Relaxed structures: Cu2HgSiTe4

In Cu2HgSiTe4, one Si atom in 4 was replaced by B or Ga. All runs used one cell of 32 atoms, in which the atoms and the lattice relaxed.

B substituting for Si in Cu2HgSiTe4 (I-42m), 1 in 4, relaxed in r2SCAN (VASP):
{"group": "I-4m2", "cell": {"a": 8.62, "c": 23.537}, "sites": [["B", "2a", 0, 0, 0], ["Cu", "16j", 0.2436, 0.2463, 0.122], ["Hg", "4e", 0, 0, 0.2535], ["Hg", "4f", 0, 0.5, 0.0048], ["Si", "2b", 0, 0, 0.5], ["Si", "2c", 0, 0.5, 0.25], ["Si", "2d", 0, 0.5, 0.75], ["Te", "8i", 0, 0.2106, 0.0612], ["Te", "8i", 0, 0.2313, 0.5672], ["Te", "8i", 0, 0.2678, 0.8174], ["Te", "8i", 0, 0.2739, 0.3203]]}

B substituting for Si in Cu2HgSiTe4 (I-42m), 1 in 4, relaxed in PBEsol (GPAW):
{"group": "I-4m2", "cell": {"a": 8.537, "c": 23.368}, "sites": [["B", "2a", 0, 0, 0], ["Cu", "16j", 0.2431, 0.2463, 0.1219], ["Hg", "4e", 0, 0, 0.2538], ["Hg", "4f", 0, 0.5, 0.004], ["Si", "2b", 0, 0, 0.5], ["Si", "2c", 0, 0.5, 0.25], ["Si", "2d", 0, 0.5, 0.75], ["Te", "8i", 0, 0.211, 0.0611], ["Te", "8i", 0, 0.2328, 0.568], ["Te", "8i", 0, 0.2658, 0.8179], ["Te", "8i", 0, 0.2726, 0.3211]]}

Ga substituting for Si in Cu2HgSiTe4 (I-42m), 1 in 4, relaxed in r2SCAN (VASP):
{"group": "I-4m2", "cell": {"a": 8.673, "c": 23.935}, "sites": [["Cu", "16j", 0.2471, 0.2492, 0.3748], ["Ga", "2a", 0, 0, 0], ["Hg", "4e", 0, 0, 0.2468], ["Hg", "4f", 0, 0.5, 0.0036], ["Si", "2b", 0, 0, 0.5], ["Si", "2c", 0, 0.5, 0.25], ["Si", "2d", 0, 0.5, 0.75], ["Te", "8i", 0, 0.2309, 0.5668], ["Te", "8i", 0, 0.2334, 0.0698], ["Te", "8i", 0, 0.2668, 0.3157], ["Te", "8i", 0, 0.2731, 0.8187]]}

Ga substituting for Si in Cu2HgSiTe4 (I-42m), 1 in 4, relaxed in PBEsol (GPAW):
{"group": "I-4m2", "cell": {"a": 8.594, "c": 23.768}, "sites": [["Cu", "16j", 0.247, 0.2491, 0.3746], ["Ga", "2a", 0, 0, 0], ["Hg", "4e", 0, 0, 0.2466], ["Hg", "4f", 0, 0.5, 0.0028], ["Si", "2b", 0, 0, 0.5], ["Si", "2c", 0, 0.5, 0.25], ["Si", "2d", 0, 0.5, 0.75], ["Te", "8i", 0, 0.2325, 0.5675], ["Te", "8i", 0, 0.2351, 0.0702], ["Te", "8i", 0, 0.2649, 0.3162], ["Te", "8i", 0, 0.2715, 0.8194]]}
